Relaxed structures: HgMg3S2Se2

The amount of As in HgMg3S2Se2 was varied, by putting it in place of one Se atom (next to 1 Hg and 3 Mg) in cells of 32 and 16 atoms. In each cell the atoms and the lattice relaxed.

HgMg3S2Se2 (P3m1), relaxed in LDA (GPAW):
{"group": "P3m1", "cell": {"a": 4.103, "c": 13.303}, "sites": [["Hg", "1a", 0, 0, 0.4917], ["Mg", "1a", 0, 0, 0.0095], ["Mg", "1b", "1/3", "2/3", 0.2448], ["Mg", "1c", "2/3", "1/3", 0.7526], ["S", "1a", 0, 0, 0.1917], ["S", "1b", "1/3", "2/3", 0.4271], ["Se", "1a", 0, 0, 0.6887], ["Se", "1c", "2/3", "1/3", 0.9438]]}

As substituting for Se (next to 1 Hg and 3 Mg) in HgMg3S2Se2 (P3m1), 12.5% As, spin-polarized, relaxed in r2SCAN (VASP):
{"group": "P3m1", "cell": {"a": 8.284, "c": 13.598}, "sites": [["As", "1a", 0, 0, 0.6973], ["Hg", "1a", 0, 0, 0.5145], ["Hg", "3d", 0.0057, 0.5029, 0.4867], ["Mg", "1a", 0, 0, 0.0073], ["Mg", "1b", "1/3", "2/3", 0.7539], ["Mg", "1c", "2/3", "1/3", 0.2451], ["Mg", "3d", 0.0008, 0.5004, 0.0111], ["Mg", "3d", 0.1659, 0.3317, 0.2436], ["Mg", "3d", 0.3436, 0.1718, 0.756], ["S", "1a", 0, 0, 0.1874], ["S", "1c", "2/3", "1/3", 0.4251], ["S", "3d", 0.0002, 0.5001, 0.1907], ["S", "3d", 0.1628, 0.3257, 0.4234], ["Se", "1b", "1/3", "2/3", 0.9434], ["Se", "3d", 0.0021, 0.501, 0.6858], ["Se", "3d", 0.3359, 0.168, 0.9447]]}

As substituting for Se (next to 1 Hg and 3 Mg) in HgMg3S2Se2 (P3m1), 12.5% As, spin-polarized, relaxed in PBEsol (VASP):
{"group": "P3m1", "cell": {"a": 8.264, "c": 13.554}, "sites": [["As", "1a", 0, 0, 0.6966], ["Hg", "1a", 0, 0, 0.5132], ["Hg", "3d", 0.0054, 0.5027, 0.4855], ["Mg", "1a", 0, 0, 0.0073], ["Mg", "1b", "1/3", "2/3", 0.7531], ["Mg", "1c", "2/3", "1/3", 0.2457], ["Mg", "3d", 0.001, 0.5005, 0.0117], ["Mg", "3d", 0.1658, 0.3316, 0.2445], ["Mg", "3d", 0.3441, 0.1721, 0.7553], ["S", "1a", 0, 0, 0.1881], ["S", "1c", "2/3", "1/3", 0.4265], ["S", "3d", 0.0003, 0.5002, 0.1919], ["S", "3d", 0.1628, 0.3255, 0.4251], ["Se", "1b", "1/3", "2/3", 0.9431], ["Se", "3d", 0.0024, 0.5012, 0.6834], ["Se", "3d", 0.3363, 0.1682, 0.9446]]}

As substituting for Se (next to 1 Hg and 3 Mg) in HgMg3S2Se2 (P3m1), 25% As, relaxed in r2SCAN (VASP):
16
Lattice="0 -3.5642 2.0578 0 3.5642 2.0578 -27.5074 0 0" pbc="T T T"
Se -23.227 0 0
Hg -20.581 0 0
S -16.418 0 0
Mg -13.982 0 0
As -9.349 0 0
Hg -6.808 0 0
S -2.531 0 0
Mg -0.096 0 0
Se -26.679 -1.188 2.058
Mg -24.122 -1.188 2.058
Se -13.059 -1.188 2.058
Mg -10.505 -1.188 2.058
S -19.617 1.188 2.058
Mg -17.181 1.188 2.058
S -5.732 1.188 2.058
Mg -3.294 1.188 2.058

As substituting for Se (next to 1 Hg and 3 Mg) in HgMg3S2Se2 (P3m1), 25% As, relaxed in PBEsol (VASP):
16
Lattice="0 -3.5535 2.0516 0 3.5535 2.0516 -27.4608 0 0" pbc="T T T"
Se -23.164 0 0
Hg -20.535 0 0
S -16.413 0 0
Mg -13.977 0 0
As -9.298 0 0
Hg -6.755 0 0
S -2.536 0 0
Mg -0.1 0 0
Se -26.628 -1.185 2.052
Mg -24.07 -1.185 2.052
Se -13.043 -1.185 2.052
Mg -10.486 -1.185 2.052
S -19.611 1.185 2.052
Mg -17.173 1.185 2.052
S -5.737 1.185 2.052
Mg -3.295 1.185 2.052

As substituting for Se (next to 1 Hg and 3 Mg) in HgMg3S2Se2 (P3m1), 25% As, relaxed in LDA (GPAW):
16
Lattice="0 -3.5147 2.0292 0 3.5147 2.0292 -27.1788 0 0" pbc="T T T"
Se -22.926 0 0
Hg -20.325 0 0
S -16.244 0 0
Mg -13.831 0 0
As -9.206 0 0
Hg -6.689 0 0
S -2.51 0 0
Mg -0.097 0 0
Se -26.354 -1.172 2.029
Mg -23.823 -1.172 2.029
Se -12.906 -1.172 2.029
Mg -10.376 -1.172 2.029
S -19.41 1.172 2.029
Mg -16.996 1.172 2.029
S -5.679 1.172 2.029
Mg -3.262 1.172 2.029
